Magnetic moments of TiCo2Ni (R-3m)

The starting structure is that of HfNi3 (R-3m), with the Ni on one of its sites replaced by Co, and Hf replaced by Ti.

Method
VASP relaxed the atoms and the lattice in PBE, with PBE PAW potentials (Ti_pv, Co, Ni_pv), a 520 eV cutoff, Gaussian smearing of 0.1 eV and 6×6×6 k-points along the computed cell's own vectors. The spins are collinear and spin–orbit coupling is left out, so no moment has an orbital part. An atom's moment is the part within a sphere round it, so the atoms' moments needn't add up to the cell's. In a test, such moments on V to Ni lay typically 0.2 to 0.4 μB from measured ordered moments. In a test, a search of spin orders like the one below ended with antiparallel spins for three in four known antiferromagnets, and with parallel ones for seven in eight ferromagnets.

Computing times, on virtual CPUs of a shared Intel Xeon server
Method | k-points | Work | Runs | Total CPU time
PBE (VASP) | 6×6×6 | 1 cell of 12 atoms, relaxed | 6 | 4.5 h
A total includes any relaxation, mostly from another method's geometry, and further runs for band edges, spin states, other properties or references, whose cells and meshes can differ.

The PBE formation energy is against the pure elements, each relaxed by the same method, and has no fitted corrections. In a test on known compounds, such values lay typically 0.05 eV per atom from measured enthalpies, and over 0.18 in one case of ten. It doesn't show whether the crystal is stable against other compounds.

Structure
The crystal is trigonal (R-3m). Its 12-atom cell in JSON:
{"lattice_angstrom": [[2.5509, 4.4183, 0.0], [-2.5509, 4.4183, 0.0], [0.0, -2.9455, 6.2179]], "species": ["Ti", "Ti", "Ti", "Co", "Co", "Co", "Co", "Co", "Co", "Ni", "Ni", "Ni"], "fractional": [[0.7828, 0.7828, 0.3484], [0.2172, 0.2172, 0.6516], [0.0, 0.0, 0.0], [0.7164, 0.2341, 0.6668], [0.2341, 0.7164, 0.6668], [0.7164, 0.7164, 0.6668], [0.2836, 0.2836, 0.3332], [0.7659, 0.2836, 0.3332], [0.2836, 0.7659, 0.3332], [0.5, 0.5, 0.0], [0.0, 0.5, 0.0], [0.5, 0.0, 0.0]]}

Spin moments in μB, in the same order of atoms:
PBE: −0.33 −0.33 −0.30 0.94 0.94 0.94 0.94 0.94 0.94 0.28 0.28 0.28

Results
Net spin moment of the 12-atom cell: PBE gives 5.29 μB
Formation energy: PBE gives −0.312 eV/atom
Volume: PBE gives 11.68 Å³ per atom

In PBE the state given has parallel spins, and no gap or one of under 0.1 eV. Its spins started with sizes of 2.5 μB on Co and 1.5 μB on Ni. The crystal was first relaxed from a start with parallel spins, and two other patterns of signs were then tried at that geometry. The first state is the one given. The nearest other had antiparallel spins that cancel, and lay 17 meV per atom of Co above it. An order that wasn't tried may lie lower. The relaxation kept the symmetry of the atoms and their starting spins. Any distortions of under 0.02 Å were then averaged out.